Relaxed structures: Mg2Ag3In3

Biaxial strain was applied to Mg2Ag3In3 in the (0001) plane. Positive strain is tensile. The atoms and the rest of the lattice relaxed, so that the only stress is the imposed one.

Mg2Ag3In3 (P-6m2), -2.4% biaxial strain in the (0001) plane, relaxed in PBE (GPAW):
{"group": "P-6m2", "cell": {"a": 6.202, "c": 4.901}, "sites": [["Ag", "3k", 0.172, 0.344, 0.5], ["In", "3j", 0.3282, 0.1641, 0], ["Mg", "1c", "1/3", "2/3", 0], ["Mg", "1f", "2/3", "1/3", 0.5]]}

Mg2Ag3In3 (P-6m2), -1.2% biaxial strain in the (0001) plane, relaxed in PBE (GPAW):
{"group": "P-6m2", "cell": {"a": 6.278, "c": 4.823}, "sites": [["Ag", "3k", 0.1728, 0.3456, 0.5], ["In", "3j", 0.3272, 0.1636, 0], ["Mg", "1c", "1/3", "2/3", 0], ["Mg", "1f", "2/3", "1/3", 0.5]]}

Mg2Ag3In3 (P-6m2), +1.2% biaxial strain in the (0001) plane, relaxed in PBE (GPAW):
{"group": "P-6m2", "cell": {"a": 6.431, "c": 4.716}, "sites": [["Ag", "3k", 0.174, 0.348, 0.5], ["In", "3j", 0.3253, 0.1626, 0], ["Mg", "1c", "1/3", "2/3", 0], ["Mg", "1f", "2/3", "1/3", 0.5]]}

Mg2Ag3In3 (P-6m2), +2.4% biaxial strain in the (0001) plane, relaxed in PBE (GPAW):
{"group": "P-6m2", "cell": {"a": 6.507, "c": 4.668}, "sites": [["Ag", "3k", 0.1753, 0.3507, 0.5], ["In", "3j", 0.3242, 0.1621, 0], ["Mg", "1c", "1/3", "2/3", 0], ["Mg", "1f", "2/3", "1/3", 0.5]]}

Mg2Ag3In3 (P-6m2), +2.4% biaxial strain in the (0001) plane, other dimensions held, relaxed in PBE (GPAW):
{"group": "P-6m2", "cell": {"a": 6.507, "c": 4.763}, "sites": [["Ag", "3k", 0.1753, 0.3506, 0.5], ["In", "3j", 0.3244, 0.1622, 0], ["Mg", "1c", "1/3", "2/3", 0], ["Mg", "1f", "2/3", "1/3", 0.5]]}
